Crystal record: Rb3Co2ZnF9 (Cm)

The starting structure is that of RbZnF3 (P63/mmc), with the Zn on one of its sites replaced by Co.

VASP relaxed the atoms and the lattice in PBE+U, with PBE PAW potentials (F, Co, Zn, Rb_sv), a 520 eV cutoff, Gaussian smearing of 0.05 eV, U = 3.32 eV on Co d and 5×5×2 k-points along the computed cell's own vectors. The spins are collinear and spin–orbit coupling is left out, so no moment has an orbital part. An atom's moment is the part within a sphere round it, so the atoms' moments needn't add up to the cell's. In a test, such moments on V to Ni lay typically 0.2 to 0.4 μB from measured ordered moments. In a test, a search of spin orders like the one below ended with antiparallel spins for three in four known antiferromagnets, and with parallel ones for seven in eight ferromagnets.

Computing times, on virtual CPUs of a shared Intel Xeon server
Method | k-points | Work | Runs | Total CPU time
PBE+U (VASP) | 5×5×2 | 1 cell of 30 atoms, relaxed | 9 | 31 h
A total includes any relaxation, mostly from another method's geometry, and further runs for band edges, spin states, other properties or references, whose cells and meshes can differ.

The relaxed crystal lies within 0.1 Å of the higher symmetry P63/mmc. In a test of crystals so near a higher symmetry, about one in twenty had stopped over 1 meV per atom short of its minimum. The PBE+U formation energy is against the pure elements, each relaxed by the same method but with no U on Co. It includes the fitted corrections of Wang et al. (2021) that the Materials Project uses: −0.462 eV for each F and −1.638 eV for each Co. In a test on known compounds, such values lay typically 0.05 eV per atom from measured enthalpies, and over 0.18 in one case of ten. It doesn't show whether the crystal is stable against other compounds.

The crystal is monoclinic (Cm). Its 30-atom cell in POSCAR format:
Rb3Co2ZnF9
1.0
6.0018 0 0
-3.0009 5.2048 0.0004
0 0.0012 14.6987
F Co Zn Rb
18 4 2 6
Direct
0.1643 0.3288 0.9188
0.6667 0.8318 0.92
0.1649 0.8318 0.92
0.8347 0.1658 0.4194
0.333 0.1673 0.0793
0.8348 0.6697 0.4182
0.331 0.1658 0.4194
0.1643 0.3287 0.5804
0.1644 0.8313 0.579
0.8341 0.1673 0.0793
0.8347 0.6696 0.0802
0.6667 0.8313 0.579
0.0352 0.5196 0.7496
0.5177 0.0355 0.2503
0.5155 0.4801 0.2494
0.4842 0.5196 0.7496
0.4813 0.9627 0.7495
0.9644 0.4801 0.2494
0.6658 0.3318 0.1551
0.3332 0.6665 0.6545
0.3333 0.6667 0.8447
0.6665 0.3332 0.3457
0.9996 0.9993 0.9998
0.9997 0.9996 0.4994
0.6673 0.3347 0.9056
0.333 0.6662 0.4043
0.332 0.6642 0.0947
0.6671 0.3343 0.5956
0 0.0003 0.2496
0.9987 0.9976 0.7499

Spin moments in μB, in the same order of atoms:
PBE+U: 0.02 0.03 0.03 0.03 0.03 0.03 0.03 0.02 0.03 0.03 0.02 0.03 0.06 0.06 0.06 0.06 0.06 0.06 2.78 2.78 2.78 2.78 0.02 0.02 0.00 0.00 0.00 0.00 0.00 0.00

Net spin moment of the 30-atom cell: PBE+U gives 12.00 μB
Formation energy: PBE+U gives −2.704 eV/atom
Volume: PBE+U gives 15.31 Å³ per atom

In PBE+U the state given has parallel spins, and a gap at the computed k-points. Its spins started with sizes of 4 μB on Co. The crystal was first relaxed from a start with parallel spins, and two other patterns of signs were then tried at that geometry. The first state was taken further. The nearest other had antiparallel spins that cancel, and lay within 1 meV per atom of Co of it, above or below. So small a difference leaves the true order open. While the symmetry was kept, the lowest of these states had partly filled d levels and no gap. So it was relaxed again with no symmetry, which lets the d orbitals fill otherwise. That lowered it by 117 meV per atom, and gave the structure and values here. The orders weren't compared again. Any distortions of under 0.02 Å were then averaged out. The crystal started in the space group P63/mmc and ended in Cm. That change may belong to this one state at 0 K, and need not be seen in a sample.